Monoclinic AgNiAl3 from first principles

This crystal was built from AgCuAl3 (P2/m; itself made from Cu2Al3 by substitution) by replacing Cu by Ni.

Method
We optimised the atoms and lattice with plane-wave PBEsol in VASP, keeping the symmetry. For comparison we relaxed it with the machine-learned potential MACE-MPA-0.

Computing times, on virtual CPUs of a shared server
Method | k-points | One run
PBEsol (VASP) | 6×8×4 | 3.6 min on 1 CPU
r2SCAN (VASP) | 6×8×4 | 6 min on 4 CPUs
MACE-MPA-0 | n/a | under 1 s on 1 CPU
One run is the wall time to compute the 10-atom cell from scratch, at fixed geometry with those k-points, plus any analysis of its bands, orbitals and charges, which differs between methods.

The density of states is a broadened average over interpolated bands, and can be 20% or more from the value at the Fermi level itself. The properties listed below are for a state with no moment on Ni.

Structure
The crystal is monoclinic (P2/m). Its primitive cell in extended XYZ format, in Å:
10
Lattice="5.0373 0 -0.201 0 -4.1249 0 1.4979 0 -7.3404" pbc="T T T"
Al 0 0 0
Al 4.788 0 -5.469
Al 3.263 -2.062 -6.327
Al 0.749 -2.062 -3.67
Al 3.273 -2.062 -1.215
Al 1.747 0 -2.073
Ni 5.818 -2.062 -6.328
Ni 0.717 -2.062 -1.213
Ag 2.321 0 -4.777
Ag 4.214 0 -2.765

Properties
Formation energy (eV/atom): PBEsol gives −0.327, MACE-MPA-0 gives −0.286
Volume per atom (Å³): PBEsol gives 15.13, MACE-MPA-0 gives 15.59
Bulk modulus (GPa): MACE-MPA-0 gives 102
Density of states at E_F (states/eV per atom): PBEsol gives 0.20

It has no band gap in PBEsol, and the states at the Fermi level are mainly Ni d and Al p. The force field EAM has no result, as it relaxes the parent to another structure.

Stability
At 0 K, MACE-MPA-0 finds no imaginary vibration in a supercell of 40 atoms.